Relaxed structures: BaCaF2Cl2

A uniaxial stress strained BaCaF2Cl2 along [001]. Positive strain is tensile. Indices refer to the conventional cell of the ordered crystal (P4mm). The atoms and the rest of the lattice relaxed, so that the only stress is the imposed one.

BaCaF2Cl2 (P4mm), -1.6% uniaxial strain along [001], relaxed in LDA (VASP):
{"group": "P4mm", "cell": {"a": 4.063, "c": 6.777}, "sites": [["Ba", "1a", 0, 0, 0.7925], ["Ca", "1b", 0.5, 0.5, 0.1969], ["Cl", "1a", 0, 0, 0.3435], ["Cl", "1b", 0.5, 0.5, 0.6234], ["F", "2c", 0, 0.5, 0.0219]]}

BaCaF2Cl2 (P4mm), -0.8% uniaxial strain along [001], relaxed in LDA (VASP):
{"group": "P4mm", "cell": {"a": 4.051, "c": 6.832}, "sites": [["Ba", "1a", 0, 0, 0.7925], ["Ca", "1b", 0.5, 0.5, 0.1968], ["Cl", "1a", 0, 0, 0.3441], ["Cl", "1b", 0.5, 0.5, 0.6229], ["F", "2c", 0, 0.5, 0.0218]]}

BaCaF2Cl2 (P4mm), +0.8% uniaxial strain along [001], relaxed in LDA (VASP):
{"group": "P4mm", "cell": {"a": 4.026, "c": 6.942}, "sites": [["Ba", "1a", 0, 0, 0.7926], ["Ca", "1b", 0.5, 0.5, 0.1965], ["Cl", "1a", 0, 0, 0.3452], ["Cl", "1b", 0.5, 0.5, 0.6222], ["F", "2c", 0, 0.5, 0.0218]]}

BaCaF2Cl2 (P4mm), +1.6% uniaxial strain along [001], relaxed in LDA (VASP):
{"group": "P4mm", "cell": {"a": 4.015, "c": 6.997}, "sites": [["Ba", "1a", 0, 0, 0.7927], ["Ca", "1b", 0.5, 0.5, 0.1962], ["Cl", "1a", 0, 0, 0.3455], ["Cl", "1b", 0.5, 0.5, 0.6221], ["F", "2c", 0, 0.5, 0.0217]]}

BaCaF2Cl2 (P4mm), +1.6% uniaxial strain along [001], other dimensions held, relaxed in LDA (VASP):
{"group": "P4mm", "cell": {"a": 4.038, "c": 6.997}, "sites": [["Ba", "1a", 0, 0, 0.7931], ["Ca", "1b", 0.5, 0.5, 0.195], ["Cl", "1a", 0, 0, 0.3453], ["Cl", "1b", 0.5, 0.5, 0.6235], ["F", "2c", 0, 0.5, 0.0215]]}
